Relaxed structures: Ga3AlAsSb3

In Ga3AlAsSb3, a fraction x of the Ga atoms was replaced by In. Every composition used one cell of 8 atoms with 3 of these sites, and the atoms and the lattice relaxed.

Ga3AlAsSb3 (Cm), relaxed in HSE06 (our DFT code):
{"group": "Cm", "cell": {"a": 14.14, "b": 4.268, "c": 7.388, "beta": 100.01}, "sites": [["Al", "2a", 0.4972, 0, 0.5146], ["As", "2a", 0.4381, 0, 0.8134], ["Ga", "2a", 0.2468, 0.5, 0.2493], ["Ga", "2a", 0.2604, 0, 0.7519], ["Ga", "2a", 0.4955, 0.5, 0.9851], ["Sb", "2a", 0.1862, 0, 0.056], ["Sb", "2a", 0.1892, 0.5, 0.5683], ["Sb", "2a", 0.4367, 0.5, 0.3115]]}

Ga3AlAsSb3 (Cm), relaxed in LDA (CP2K):
{"group": "Cm", "cell": {"a": 13.963, "b": 4.219, "c": 7.295, "beta": 100.07}, "sites": [["Al", "2a", 0.4971, 0, 0.5142], ["As", "2a", 0.4382, 0, 0.8139], ["Ga", "2a", 0.2467, 0.5, 0.2491], ["Ga", "2a", 0.2602, 0, 0.7521], ["Ga", "2a", 0.4956, 0.5, 0.9854], ["Sb", "2a", 0.1861, 0, 0.056], ["Sb", "2a", 0.1893, 0.5, 0.5684], ["Sb", "2a", 0.4367, 0.5, 0.3111]]}

InGa2AlAsSb3 (Cm), relaxed in r2SCAN (our DFT code):
{"group": "Cm", "cell": {"a": 14.363, "b": 4.342, "c": 7.504, "beta": 99.87}, "sites": [["Al", "2a", 0.4968, 0, 0.5144], ["As", "2a", 0.4325, 0, 0.798], ["Ga", "2a", 0.249, 0.5, 0.254], ["Ga", "2a", 0.2581, 0, 0.7467], ["In", "2a", 0.4957, 0.5, 0.9849], ["Sb", "2a", 0.187, 0.5, 0.5677], ["Sb", "2a", 0.1951, 0, 0.06], ["Sb", "2a", 0.4359, 0.5, 0.3244]]}

InGa2AlAsSb3 (Cm), relaxed in PBEsol (our DFT code):
{"group": "Cm", "cell": {"a": 14.314, "b": 4.328, "c": 7.474, "beta": 99.9}, "sites": [["Al", "2a", 0.003, 0.5, 0.4858], ["As", "2a", 0.0674, 0.5, 0.2012], ["Ga", "2a", 0.242, 0.5, 0.2534], ["Ga", "2a", 0.2513, 0, 0.7461], ["In", "2a", 0.0041, 0, 0.0151], ["Sb", "2a", 0.0642, 0, 0.6761], ["Sb", "2a", 0.305, 0.5, 0.9402], ["Sb", "2a", 0.3129, 0, 0.4321]]}

InGa2AlAsSb3 (Cm), relaxed in HSE06 (our DFT code):
{"group": "Cm", "cell": {"a": 14.365, "b": 4.342, "c": 7.508, "beta": 99.85}, "sites": [["Al", "2a", 0.4969, 0, 0.5141], ["As", "2a", 0.4328, 0, 0.7984], ["Ga", "2a", 0.249, 0.5, 0.254], ["Ga", "2a", 0.2579, 0, 0.7467], ["In", "2a", 0.4957, 0.5, 0.9851], ["Sb", "2a", 0.1869, 0.5, 0.5675], ["Sb", "2a", 0.1948, 0, 0.06], ["Sb", "2a", 0.436, 0.5, 0.3243]]}

InGa2AlAsSb3 (Cm), relaxed in LDA (CP2K):
{"group": "Cm", "cell": {"a": 14.195, "b": 4.292, "c": 7.412, "beta": 99.9}, "sites": [["Al", "2a", 0.0028, 0.5, 0.4864], ["As", "2a", 0.0674, 0.5, 0.2017], ["Ga", "2a", 0.2424, 0.5, 0.2533], ["Ga", "2a", 0.2511, 0, 0.746], ["In", "2a", 0.004, 0, 0.0146], ["Sb", "2a", 0.0641, 0, 0.6758], ["Sb", "2a", 0.305, 0.5, 0.9399], ["Sb", "2a", 0.313, 0, 0.4323]]}

In2GaAlAsSb3 (Cm), relaxed in r2SCAN (our DFT code):
{"group": "Cm", "cell": {"a": 14.547, "b": 4.414, "c": 7.655, "beta": 99.74}, "sites": [["Al", "2a", 0.4982, 0, 0.5188], ["As", "2a", 0.4305, 0, 0.7968], ["Ga", "2a", 0.2578, 0, 0.746], ["In", "2a", 0.249, 0.5, 0.2554], ["In", "2a", 0.4933, 0.5, 0.98], ["Sb", "2a", 0.1858, 0.5, 0.581], ["Sb", "2a", 0.19, 0, 0.0443], ["Sb", "2a", 0.4454, 0.5, 0.3276]]}

In2GaAlAsSb3 (Cm), relaxed in PBEsol (our DFT code):
{"group": "Cm", "cell": {"a": 14.494, "b": 4.397, "c": 7.621, "beta": 99.77}, "sites": [["Al", "2a", 0.4981, 0, 0.5184], ["As", "2a", 0.4306, 0, 0.7974], ["Ga", "2a", 0.2579, 0, 0.746], ["In", "2a", 0.2489, 0.5, 0.2558], ["In", "2a", 0.4934, 0.5, 0.9798], ["Sb", "2a", 0.1857, 0.5, 0.5814], ["Sb", "2a", 0.19, 0, 0.0444], ["Sb", "2a", 0.4453, 0.5, 0.3267]]}

In2GaAlAsSb3 (Cm), relaxed in HSE06 (our DFT code):
{"group": "Cm", "cell": {"a": 14.547, "b": 4.411, "c": 7.652, "beta": 99.74}, "sites": [["Al", "2a", 0.4982, 0, 0.5182], ["As", "2a", 0.4308, 0, 0.7972], ["Ga", "2a", 0.2577, 0, 0.7462], ["In", "2a", 0.249, 0.5, 0.2554], ["In", "2a", 0.4935, 0.5, 0.9804], ["Sb", "2a", 0.1857, 0.5, 0.5805], ["Sb", "2a", 0.1899, 0, 0.045], ["Sb", "2a", 0.4451, 0.5, 0.3272]]}

In3AlAsSb3 (Cm), relaxed in r2SCAN (our DFT code):
{"group": "Cm", "cell": {"a": 14.871, "b": 4.492, "c": 7.759, "beta": 99.86}, "sites": [["Al", "2a", 0.0037, 0.5, 0.4857], ["As", "2a", 0.06, 0.5, 0.1998], ["In", "2a", 0.0041, 0, 0.0148], ["In", "2a", 0.2412, 0.5, 0.2548], ["In", "2a", 0.2508, 0, 0.7448], ["Sb", "2a", 0.0579, 0, 0.6728], ["Sb", "2a", 0.3115, 0.5, 0.9432], ["Sb", "2a", 0.3208, 0, 0.4341]]}

In3AlAsSb3 (Cm), relaxed in PBEsol (our DFT code):
{"group": "Cm", "cell": {"a": 14.808, "b": 4.472, "c": 7.722, "beta": 99.88}, "sites": [["Al", "2a", 0.0039, 0.5, 0.486], ["As", "2a", 0.0599, 0.5, 0.1988], ["In", "2a", 0.0041, 0, 0.0147], ["In", "2a", 0.241, 0.5, 0.2548], ["In", "2a", 0.2507, 0, 0.7447], ["Sb", "2a", 0.0579, 0, 0.6735], ["Sb", "2a", 0.3115, 0.5, 0.9435], ["Sb", "2a", 0.3208, 0, 0.4339]]}

In3AlAsSb3 (Cm), relaxed in HSE06 (our DFT code):
{"group": "Cm", "cell": {"a": 14.862, "b": 4.485, "c": 7.751, "beta": 99.83}, "sites": [["Al", "2a", 0.0035, 0.5, 0.486], ["As", "2a", 0.0602, 0.5, 0.1995], ["In", "2a", 0.004, 0, 0.0146], ["In", "2a", 0.2415, 0.5, 0.2546], ["In", "2a", 0.2507, 0, 0.7449], ["Sb", "2a", 0.058, 0, 0.6731], ["Sb", "2a", 0.3115, 0.5, 0.943], ["Sb", "2a", 0.3206, 0, 0.4342]]}
